Relaxed structures: Y2ScAlN4

In Y2ScAlN4, every Sc atom was replaced by Ga or In. Each began in the structure of Y2ScAlN4, and the atoms and the lattice relaxed within its symmetry.

Y2GaAlN4 (P2/m), relaxed in PBEsol (VASP):
{"group": "P2/m", "cell": {"a": 5.429, "b": 3.233, "c": 5.611, "beta": 110.28}, "sites": [["Al", "1a", 0, 0, 0], ["Ga", "1f", 0, 0.5, 0.5], ["N", "2m", 0.2218, 0, 0.7465], ["N", "2n", 0.2237, 0.5, 0.2348], ["Y", "1e", 0.5, 0.5, 0], ["Y", "1g", 0.5, 0, 0.5]]}

Y2GaAlN4 (P2/m), relaxed in r2SCAN (VASP):
{"group": "P2/m", "cell": {"a": 5.467, "b": 3.242, "c": 5.622, "beta": 110.13}, "sites": [["Al", "1a", 0, 0, 0], ["Ga", "1f", 0, 0.5, 0.5], ["N", "2m", 0.2206, 0, 0.7464], ["N", "2n", 0.2224, 0.5, 0.2345], ["Y", "1e", 0.5, 0.5, 0], ["Y", "1g", 0.5, 0, 0.5]]}

Y2GaAlN4 (P2/m), relaxed in LDA (CP2K):
{"group": "P2/m", "cell": {"a": 5.386, "b": 3.21, "c": 5.573, "beta": 110.32}, "sites": [["Al", "1a", 0, 0, 0], ["Ga", "1f", 0, 0.5, 0.5], ["N", "2m", 0.2222, 0, 0.7468], ["N", "2n", 0.2241, 0.5, 0.2347], ["Y", "1e", 0.5, 0.5, 0], ["Y", "1g", 0.5, 0, 0.5]]}

Y2InAlN4 (P2/m), unstable to distortion according to a learned potential, relaxed in r2SCAN (VASP):
{"group": "P2/m", "cell": {"a": 5.569, "b": 3.337, "c": 5.739, "beta": 109.47}, "sites": [["Al", "1a", 0, 0, 0], ["In", "1f", 0, 0.5, 0.5], ["N", "2m", 0.2318, 0, 0.7628], ["N", "2n", 0.2319, 0.5, 0.2341], ["Y", "1e", 0.5, 0.5, 0], ["Y", "1g", 0.5, 0, 0.5]]}

Y2InAlN4 (P2/m), unstable to distortion according to a learned potential, relaxed in LDA (CP2K):
{"group": "P2/m", "cell": {"a": 5.48, "b": 3.303, "c": 5.687, "beta": 109.67}, "sites": [["Al", "1a", 0, 0, 0], ["In", "1f", 0, 0.5, 0.5], ["N", "2m", 0.2338, 0, 0.7636], ["N", "2n", 0.2338, 0.5, 0.234], ["Y", "1e", 0.5, 0.5, 0], ["Y", "1g", 0.5, 0, 0.5]]}

Y2GaAlN4 (P2/m), held on the lattice of Y2ScAlN4, relaxed in PBEsol (VASP):
{"group": "P2/m", "cell": {"a": 5.619, "b": 3.241, "c": 5.659, "beta": 110.3}, "sites": [["Al", "1a", 0, 0, 0], ["Ga", "1f", 0, 0.5, 0.5], ["N", "2m", 0.2229, 0, 0.7447], ["N", "2n", 0.2248, 0.5, 0.2331], ["Y", "1e", 0.5, 0.5, 0], ["Y", "1g", 0.5, 0, 0.5]]}

Y2GaAlN4 (P2/m), held on the lattice of Y2ScAlN4, relaxed in r2SCAN (VASP):
{"group": "P2/m", "cell": {"a": 5.657, "b": 3.259, "c": 5.69, "beta": 110.22}, "sites": [["Al", "1a", 0, 0, 0], ["Ga", "1f", 0, 0.5, 0.5], ["N", "2m", 0.2219, 0, 0.7445], ["N", "2n", 0.2237, 0.5, 0.2327], ["Y", "1e", 0.5, 0.5, 0], ["Y", "1g", 0.5, 0, 0.5]]}

Y2GaAlN4 (P2/m), held on the lattice of Y2ScAlN4, relaxed in LDA (CP2K):
{"group": "P2/m", "cell": {"a": 5.572, "b": 3.215, "c": 5.609, "beta": 110.27}, "sites": [["Al", "1a", 0, 0, 0], ["Ga", "1f", 0, 0.5, 0.5], ["N", "2m", 0.2232, 0, 0.7451], ["N", "2n", 0.2251, 0.5, 0.2333], ["Y", "1e", 0.5, 0.5, 0], ["Y", "1g", 0.5, 0, 0.5]]}
